Ni5PdIn9 (P31m)

Ni5PdIn9 was modelled from Ni5AgIn9 (P31m; itself made from Ni2In3 by substitution) by replacing Ag by Pd.

We optimised the atoms and lattice with plane-wave r2SCAN, keeping the symmetry. For comparison we relaxed it with the hybrid HSE06 and PBEsol.

Computing times, on virtual CPUs of a shared AMD EPYC server
Method | k-points | One run
r2SCAN | 5×5×6 | 2.7 min on 1 CPU
PBEsol | 5×5×6 | 1.7 min on 1 CPU
r2SCAN+rVV10 | 5×5×6 | 79 s on 2 CPUs
HSE06 | 5×5×6 | 4.2 min on 12 CPUs
HSE12s | 5×5×6 | 3.2 min on 16 CPUs
One run is the wall time to compute the 15-atom cell from scratch, at fixed geometry with those k-points, plus any analysis of its bands, orbitals and charges, which differs between methods.

The properties listed below are for a state with no moment on Ni. HSE06 tends to make a metal's bands too wide and its moments too large, so a GGA is often nearer to measurement. The density of states is a broadened average over interpolated bands, and can be 20% or more from the value at the Fermi level itself.

Formation energy (eV/atom): r2SCAN gives −0.266, HSE06 gives −0.318, PBEsol gives −0.243
Volume per atom (Å³): r2SCAN gives 18.02, HSE06 gives 18.03, PBEsol gives 17.73
Bulk modulus (GPa): PBEsol gives 111
Density of states within 0.4 eV of E_F (states/eV per atom): r2SCAN gives 0.32, HSE06 gives 0.26, PBEsol gives 0.33
Shear modulus (GPa): PBEsol gives 51
Debye temperature from elasticity (K): PBEsol gives 303

It has no band gap in r2SCAN, and the states at the Fermi level are mainly Ni d and In p. It has none in HSE06 or HSE12s either.

At 0 K, PBEsol finds no imaginary vibration at the zone centre.

The crystal is trigonal (P31m). Its primitive cell in POSCAR format:
Ni5PdIn9
1.0
3.8161 -6.6097 0
3.8161 6.6097 0
0 0 5.3583
Ni Pd In
5 1 9
Direct
0.6666 0 0.1416
0.3333 0.6667 0.8583
0.3334 0.3334 0.1416
0 0.6666 0.1416
0.6667 0.3333 0.8583
0 0 0.8505
0.6594 0 0.6439
0.3333 0.6667 0.3526
0.3386 0 0.0068
0.3406 0.3406 0.6439
0 0 0.3508
0 0.3386 0.0068
0 0.6594 0.6439
0.6667 0.3333 0.3526
0.6614 0.6614 0.0068